Zr2NbRuN4 (Pmm2)

Zr2NbRuN4 was derived from Zr2NbMoN4 (Pmm2; itself made from NbN by substitution) by replacing Mo by Ru.

Structure relaxed by r2SCAN in our DFT code. Relaxed separately: the hybrid HSE06 (our DFT code), PBEsol (our DFT code) and the machine-learned potential PET-OMat-S.

Computing times, on virtual CPUs of a shared AMD EPYC server
Method | k-points | One run
r2SCAN (our DFT code) | 13×7×8 | 88 s on 1 CPU
PBEsol (our DFT code) | 13×7×8 | 57 s on 1 CPU
r2SCAN+rVV10 (VASP) | 13×7×8 | not given
HSE06 (our DFT code) | 11×6×7 | 75 s on 6 CPUs
PET-OMat-S | n/a | under 1 s on 1 CPU
PBEsol+DMFT (w2dynamics) | 12×6×6 | not given
One run is the wall time to compute the 8-atom cell from scratch, at fixed geometry with those k-points, plus any analysis of its bands, orbitals and charges, which differs between methods. DMFT's k-points and times are for primitive cells, which can have fewer atoms, and one run covers its bands and all the iterations of its loop.

HSE06 tends to make a metal's bands too wide and its moments too large, so a GGA is often nearer to measurement. The density of states is a broadened average over interpolated bands, and can be 20% or more from the value at the Fermi level itself.

The crystal is orthorhombic, Pmm2 (No. 25), with a = 3.087 Å, b = 5.441 Å, c = 5.543 Å. Its sites are N 2g (0, 0.237, 0.032), 2h (1/2, 0.240, 0.509); Zr 1d (1/2, 1/2, 0.156), 1c (1/2, 0, 0.848); Nb 1a (0, 0, 0.351); Ru 1b (0, 1/2, 0.564).

Property | Method and value
Formation energy (eV/atom) | r2SCAN gives −1.107, HSE06 gives −1.018, PBEsol gives −1.094, PET-OMat-S gives −1.006
Volume per atom (Å³) | r2SCAN gives 11.64, HSE06 gives 11.47, PBEsol gives 11.34, PET-OMat-S gives 11.78
Bulk modulus (GPa) | PBEsol gives 234
Density of states at E_F (states/eV per atom) | r2SCAN gives 0.59, HSE06 gives 0.42, PBEsol gives 0.59
Shear modulus (GPa) | PBEsol gives 71
Debye temperature from elasticity (K) | PBEsol gives 448
Highest phonon at Γ (cm⁻¹) | PBEsol gives 706, PET-OMat-S gives 670

It has no band gap in r2SCAN. It has none in HSE06 either. Dynamical mean-field theory (PBEsol+DMFT in w2dynamics; U = 3.1 eV and J = 0.48 eV on Nb d; U = 4.8 eV and J = 0.62 eV on Ru d; a static U of 6 eV on N p) describes the paramagnet at 600 K. Such results depend on U and J, and some true Mott insulators stay metals. The paramagnet is a Fermi liquid. It has a mass enhancement of 1.1 and no large unscreened d moment.

At 0 K, PBEsol finds an imaginary vibration in a supercell of 128 atoms, which may only come from too few k-points.